Relaxed structures: Al3PAs2

Films of Al3PAs2 with (010) faces were cut to different thicknesses. Each has the bulk's composition, and bare surfaces. Indices refer to the conventional cell of the ordered crystal (Imm2). On the cubic axes of the simpler crystal in which P and As aren't told apart, (010) is of the type {110}. The in-plane lattice was held at the bulk's, and all atoms relaxed.

The (010) surface of Al3PAs2 (Imm2), 6.0 Å film, relaxed in PBE (VASP):
6
Lattice="4.0012 0 0 0 5.6511 0 0 0 16.9835" pbc="T T F"
As 2.001 4.229 6.266
Al 0 5.462 6.926
P 0 1.614 8.492
Al 2.001 3.022 8.492
Al 0 5.462 10.057
As 2.001 4.229 10.718

The (010) surface of Al3PAs2 (Imm2), 12.0 Å film, relaxed in PBE (VASP):
12
Lattice="4.0012 0 0 0 5.6511 0 0 0 22.9859" pbc="T T F"
As 2.001 4.178 6.267
Al 0 5.338 7.042
Al 2.001 2.875 8.384
P 0 1.525 8.514
As 2.001 4.316 10.437
Al 0 0.135 10.479
As 0 1.49 12.549
Al 2.001 2.96 12.507
P 2.001 4.35 14.472
Al 0 0.05 14.602
Al 2.001 2.512 15.944
As 0 1.352 16.719

The (010) surface of Al3PAs2 (Imm2), 18.0 Å film, relaxed in PBE (VASP):
18
Lattice="4.0012 0 0 0 5.6511 0 0 0 28.9882" pbc="T T F"
As 2.001 4.144 6.272
Al 0 5.309 7.038
Al 2.001 2.848 8.395
P 0 1.495 8.508
Al 0 0.098 10.464
As 2.001 4.28 10.455
As 0 1.476 12.515
Al 2.001 2.926 12.536
P 2.001 4.302 14.494
Al 0 5.643 14.494
As 0 1.476 16.473
Al 2.001 2.926 16.452
Al 0 0.098 18.524
As 2.001 4.28 18.533
P 0 1.495 20.48
Al 2.001 2.848 20.593
Al 0 5.309 21.95
As 2.001 4.144 22.716
